Relaxed structures: Ti3Ta2Nb3C4

The amount of Cl in Ti3Ta2Nb3C4 was varied, by putting it in place of one C atom (site 1 of 4) in cells of 36 and 12 atoms. In each cell the atoms and the lattice relaxed.

Ti3Ta2Nb3C4 (P3m1), relaxed in MS2 (GPAW):
{"group": "P3m1", "cell": {"a": 3.081, "c": 19.689}, "sites": [["C", "1a", 0, 0, 0.2492], ["C", "1a", 0, 0, 0.4991], ["C", "1a", 0, 0, 0.7476], ["C", "1a", 0, 0, 0.9997], ["Nb", "1b", "1/3", "2/3", 0.0641], ["Nb", "1b", "1/3", "2/3", 0.3137], ["Nb", "1b", "1/3", "2/3", 0.8115], ["Ta", "1b", "1/3", "2/3", 0.5633], ["Ta", "1c", "2/3", "1/3", 0.9365], ["Ti", "1c", "2/3", "1/3", 0.1892], ["Ti", "1c", "2/3", "1/3", 0.439], ["Ti", "1c", "2/3", "1/3", 0.6871]]}

Cl substituting for C (site 1 of 4) in Ti3Ta2Nb3C4 (P3m1), 8.33% Cl, relaxed in PBEsol (Quantum ESPRESSO):
{"group": "P31m", "cell": {"a": 5.359, "c": 19.648}, "sites": [["C", "1a", 0, 0, 0.251], ["C", "1a", 0, 0, 0.4991], ["C", "1a", 0, 0, 0.7455], ["C", "2b", "1/3", "2/3", 0.2515], ["C", "2b", "1/3", "2/3", 0.4991], ["C", "2b", "1/3", "2/3", 0.7455], ["C", "2b", "1/3", "2/3", 0.999], ["Cl", "1a", 0, 0, 0.0023], ["Nb", "3c", 0, 0.3329, 0.8089], ["Nb", "3c", 0, 0.3333, 0.3148], ["Nb", "3c", 0, 0.359, 0.0673], ["Ta", "3c", 0, 0.3333, 0.5625], ["Ta", "3c", 0, 0.6444, 0.9323], ["Ti", "3c", 0, 0.6662, 0.1925], ["Ti", "3c", 0, 0.6663, 0.686], ["Ti", "3c", 0, 0.6666, 0.4396]]}

Cl substituting for C (site 1 of 4) in Ti3Ta2Nb3C4 (P3m1), 25% Cl, relaxed in PBEsol (Quantum ESPRESSO):
12
Lattice="3.035 0 0 -1.5175 2.6284 0 0 0 21.8665" pbc="T T T"
Nb 0 1.752 2.452
Ti 1.517 0.876 4.867
C 0 0 6.039
Nb 0 1.752 7.311
Ti 1.517 0.876 9.773
C 0 0 10.952
Ta 0 1.752 12.226
Ti 1.517 0.876 14.663
C 0 0 15.845
Nb 0 1.752 17.101
Ta 1.517 0.876 19.568
Cl 0 0 21.336

Cl substituting for C (site 1 of 4) in Ti3Ta2Nb3C4 (P3m1), 25% Cl, relaxed in MS2 (GPAW):
12
Lattice="3.0506 0 0 -1.5253 2.6419 0 0 0 22.3073" pbc="T T T"
Nb 0 1.761 2.645
Ti 1.525 0.881 5.066
C 0 0 6.251
Nb 0 1.761 7.535
Ti 1.525 0.881 10.005
C 0 0 11.196
Ta 0 1.761 12.477
Ti 1.525 0.881 14.911
C 0 0 16.109
Nb 0 1.761 17.37
Ta 1.525 0.881 19.832
Cl 0 0 21.601
